Triclinic C20H16Cl4Cu4As4 from first principles

This crystal was modelled from C20H16Cl4Cu4N4 (P-1) by replacing N by As.

Structure relaxed by r2SCAN+D3(BJ) in our DFT code. Relaxed separately: the hybrid HSE06+D3(BJ) (our DFT code).

Computing times, on virtual CPUs of a shared AMD EPYC server
Method | k-points | One run
r2SCAN+D3(BJ) (our DFT code) | 3×3×3 | 2.3 min on 2 CPUs
r2SCAN+rVV10 (VASP) | 3×3×3 | not given
HLE17 (VASP) | 3×3×3 | not given
DD-RSH-CAM (our DFT code) | 2×2×2 | 2.7 min on 2 CPUs
HSE06+D3(BJ) (our DFT code) | 2×2×2 | 96 s on 2 CPUs
One run is the wall time to compute the 48-atom cell from scratch, at fixed geometry with those k-points, plus any analysis of its bands, orbitals and charges, which differs between methods. One run of DD-RSH-CAM (our DFT code) leaves out the run for its permittivity. Semilocal runs correct the energies, forces and stresses of HSE06+D3(BJ) (our DFT code) for a coarse k-mesh, and a single run's time leaves them out.

An atom moved by 1.2 Å as the cell relaxed, so its bonds may not be those that it was built with. The formation energy's elemental references include diamond-cubic C. HSE06+D3(BJ) (our DFT code): In tests on layered crystals, this functional made a layer's own lattice about 1% too small, and put the layers about 3% too close. The HSE06+D3(BJ) k-mesh is coarse, which can put its gap about 0.05 eV off.

data_C20H16Cl4Cu4As4
_symmetry_space_group_name_H-M 'P-1'
_symmetry_Int_Tables_number 2
_cell_length_a 7.557
_cell_length_b 9.492
_cell_length_c 9.761
_cell_angle_alpha 116.75
_cell_angle_beta 92.29
_cell_angle_gamma 100.91
loop_
_atom_site_label
_atom_site_fract_x
_atom_site_fract_y
_atom_site_fract_z
H1 0.9528 0.1778 0.0365
H2 0.119 0.4085 0.0122
H3 0.0985 0.4343 0.7791
H4 0.0676 0.7631 0.4619
H5 0.7722 0.0933 0.3457
H6 0.3827 0.0834 0.9052
H7 0.4349 0.6489 0.0105
H8 0.3908 0.52 0.1785
C1 0.0608 0.8219 0.0742
C2 0.032 0.3091 0.9105
C3 0.0206 0.3237 0.7747
C4 0.0801 0.7925 0.3668
C5 0.8089 0.0588 0.6041
C6 0.2907 0.0599 0.5483
C7 0.299 0.0258 0.6731
C8 0.3921 0.1289 0.8212
C9 0.5018 0.7146 0.1295
C10 0.4754 0.641 0.2223
As1 0.2194 0.9922 0.2335
As2 0.4187 0.2629 0.5744
Cl1 0.1587 0.3981 0.3228
Cl2 0.6425 0.2979 0.2235
Cu1 0.3808 0.2561 0.3212
Cu2 0.3236 0.4874 0.5504

Property | Method and value
Band gap (eV) | r2SCAN+D3(BJ) gives 1.62, HSE06+D3(BJ) gives 2.26
Formation energy (eV/atom) | r2SCAN+D3(BJ) gives −0.019, HSE06+D3(BJ) gives 0.034
Volume per atom (Å³) | r2SCAN+D3(BJ) gives 12.66, HSE06+D3(BJ) gives 12.60
Bulk modulus (GPa) | HSE06+D3(BJ) gives 12

In r2SCAN+D3(BJ) the valence edge is mainly Cu d and C p; the conduction edge is mainly C p and As p. The hybrid DD-RSH-CAM in our DFT code disagrees on the band gap, giving 2.99 eV. The machine-learned potential MACE-MPA-0+D3(BJ) has no result, as it relaxes the crystal to another structure.

At 0 K, r2SCAN+D3(BJ) finds no imaginary vibration at the zone centre.